Trigonal Ga5PAs3Sb from first principles

This crystal was built from In5PAs3Sb (R3m; itself made from InAs by substitution) by replacing In by Ga.

The geometry is from PBEsol (420 eV cutoff) under symmetry constraints. Single-point runs followed with the hybrid HSE06. Values from the machine-learned potential SevenNet-l3i5 follow a separate relaxation.

Computing times, on virtual CPUs of a shared Intel Xeon (Granite Rapids) server
Method | k-points | Work | Runs | Total CPU time
PBEsol | 6×6×6 or 7×7×7 | 4 cells of 10 atoms, relaxed, some with phonons and elastic constants | 172 | 3.7 h
r2SCAN | 6×6×6 or 7×7×7 | 4 cells of 10 atoms, relaxed, with phonons | 136 | 8 h
HSE06 | 4×4×4 | 2 cells of 10 atoms, fixed geometry | 2 | 40 min
SevenNet-l3i5 | n/a | 4 cells of 10 atoms, relaxed, some with phonons and elastic constants | 321 | 4.5 min
This crystal was computed as one of a series. A total includes any relaxation, mostly from another method's geometry, and further runs for band edges, spin states, other properties or references, whose cells and meshes can differ.

The formation energy's elemental references include orthorhombic P. The hardness isn't simulated, but is estimated as 0.151 times the shear modulus, by Teter's empirical rule. In tests on known covalent crystals, that was typically within 20% of the measured hardness, and at times 50% off. It leaves out the hardening of real samples by alloying, dopants and other defects.

Property | Method and value
Band gap (eV) | PBEsol gives 0.00, HSE06 gives 0.40
Formation energy (eV/atom) | PBEsol gives −0.260, SevenNet-l3i5 gives −0.297
Volume per atom (Å³) | PBEsol gives 23.28, SevenNet-l3i5 gives 24.19
Bulk modulus (GPa) | PBEsol gives 66, SevenNet-l3i5 gives 60
Vickers hardness estimate (GPa) | PBEsol gives 5.9, SevenNet-l3i5 gives 4.4
Shear modulus (GPa) | PBEsol gives 39, SevenNet-l3i5 gives 29
Debye temperature from elasticity (K) | PBEsol gives 318, SevenNet-l3i5 gives 277

It has no band gap in PBEsol.

At 0 K, PBEsol finds no imaginary vibration at the zone centre.

The crystal is trigonal (R3m). Its primitive cell in extended XYZ format, in Å:
10
Lattice="-4.0367 0 0 2.0183 -3.4959 0 2.0183 1.1653 16.494" pbc="T T T"
P 0 -2.331 6.48
As 0 0 0.061
As -2.018 -1.165 3.314
As 2.018 -1.165 13.3
Ga -2.018 -1.165 0.863
Ga 0 -2.331 4.116
Ga 0 0 7.177
Ga 2.018 -1.165 10.865
Ga 0 -2.331 14.103
Sb 0 0 9.822